Relaxed structures: ZrTi4Se10

One point defect at a time was put into ZrTi4Se10: Ti vacancy (site 2 of 2); Se vacancy (site 3 of 5). The perfect cell has 45 atoms. Its lattice was held, and the atoms relaxed.

A neutral Ti vacancy (site 2 of 2) in ZrTi4Se10 (P-3m1), 45-atom cell, relaxed in r2SCAN+D3(BJ):
{"group": "P31m", "cell": {"a": 6.219, "c": 30.242}, "sites": [["Se", "3c", 0, 0.3279, 0.1448], ["Se", "3c", 0, 0.3327, 0.3413], ["Se", "3c", 0, 0.3333, 0.5529], ["Se", "3c", 0, 0.3333, 0.7546], ["Se", "3c", 0, 0.3344, 0.956], ["Se", "3c", 0, 0.6656, 0.2419], ["Se", "3c", 0, 0.6667, 0.6552], ["Se", "3c", 0, 0.6667, 0.4433], ["Se", "3c", 0, 0.6673, 0.8567], ["Se", "3c", 0, 0.6725, 0.0532], ["Ti", "1a", 0, 0, 0.2914], ["Ti", "1a", 0, 0, 0.7049], ["Ti", "1a", 0, 0, 0.9065], ["Ti", "2b", "1/3", "2/3", 0.099], ["Ti", "2b", "1/3", "2/3", 0.2918], ["Ti", "2b", "1/3", "2/3", 0.705], ["Ti", "2b", "1/3", "2/3", 0.9062], ["Zr", "1a", 0, 0, 0.4981], ["Zr", "2b", "1/3", "2/3", 0.4981]]}

A neutral Ti vacancy (site 2 of 2) in ZrTi4Se10 (P-3m1), 45-atom cell, relaxed in rVV10:
{"group": "P31m", "cell": {"a": 6.29, "c": 30.334}, "sites": [["Se", "3c", 0, 0.3283, 0.1458], ["Se", "3c", 0, 0.3327, 0.343], ["Se", "3c", 0, "1/3", 0.7552], ["Se", "3c", 0, 0.3333, 0.5541], ["Se", "3c", 0, 0.3347, 0.956], ["Se", "3c", 0, 0.6654, 0.242], ["Se", "3c", 0, 0.6667, 0.6542], ["Se", "3c", 0, 0.6667, 0.4428], ["Se", "3c", 0, 0.6673, 0.8551], ["Se", "3c", 0, 0.6716, 0.0519], ["Ti", "1a", 0, 0, 0.2923], ["Ti", "1a", 0, 0, 0.7047], ["Ti", "1a", 0, 0, 0.9057], ["Ti", "2b", "1/3", "2/3", 0.0989], ["Ti", "2b", "1/3", "2/3", 0.2927], ["Ti", "2b", "1/3", "2/3", 0.7047], ["Ti", "2b", "1/3", "2/3", 0.9053], ["Zr", "1a", 0, 0, 0.4984], ["Zr", "2b", "1/3", "2/3", 0.4984]]}

A neutral Se vacancy (site 3 of 5) in ZrTi4Se10 (P-3m1), 45-atom cell, relaxed in r2SCAN+D3(BJ):
{"group": "P31m", "cell": {"a": 6.219, "c": 30.242}, "sites": [["Se", "1a", 0, 0, 0.05], ["Se", "1a", 0, 0, 0.2474], ["Se", "1a", 0, 0, 0.4452], ["Se", "1a", 0, 0, 0.6532], ["Se", "2b", "1/3", "2/3", 0.0494], ["Se", "2b", "1/3", "2/3", 0.2474], ["Se", "2b", "1/3", "2/3", 0.4452], ["Se", "2b", "1/3", "2/3", 0.6532], ["Se", "2b", "1/3", "2/3", 0.8504], ["Se", "3c", 0, 0.6667, 0.3465], ["Se", "3c", 0, 0.6667, 0.5545], ["Se", "3c", 0, 0.6668, 0.1487], ["Se", "3c", 0, 0.6673, 0.7524], ["Se", "3c", 0, 0.697, 0.9496], ["Ti", "3c", 0, 0.3333, 0.297], ["Ti", "3c", 0, 0.3335, 0.7025], ["Ti", "3c", 0, 0.334, 0.0994], ["Ti", "3c", 0, 0.3889, 0.9036], ["Zr", "3c", 0, 0.3333, 0.4998]]}

A neutral Se vacancy (site 3 of 5) in ZrTi4Se10 (P-3m1), 45-atom cell, relaxed in rVV10:
{"group": "P31m", "cell": {"a": 6.29, "c": 30.334}, "sites": [["Se", "1a", 0, 0, 0.0492], ["Se", "1a", 0, 0, 0.2467], ["Se", "1a", 0, 0, 0.4444], ["Se", "1a", 0, 0, 0.6525], ["Se", "2b", "1/3", "2/3", 0.0485], ["Se", "2b", "1/3", "2/3", 0.2467], ["Se", "2b", "1/3", "2/3", 0.4444], ["Se", "2b", "1/3", "2/3", 0.6525], ["Se", "2b", "1/3", "2/3", 0.8492], ["Se", "3c", 0, 0.6667, 0.3474], ["Se", "3c", 0, 0.6667, 0.5555], ["Se", "3c", 0, 0.6668, 0.1495], ["Se", "3c", 0, 0.6675, 0.7533], ["Se", "3c", 0, 0.6967, 0.95], ["Ti", "3c", 0, 0.3333, 0.2971], ["Ti", "3c", 0, 0.3336, 0.7026], ["Ti", "3c", 0, 0.3342, 0.0994], ["Ti", "3c", 0, 0.3898, 0.9033], ["Zr", "3c", 0, 0.3333, 0.4999]]}
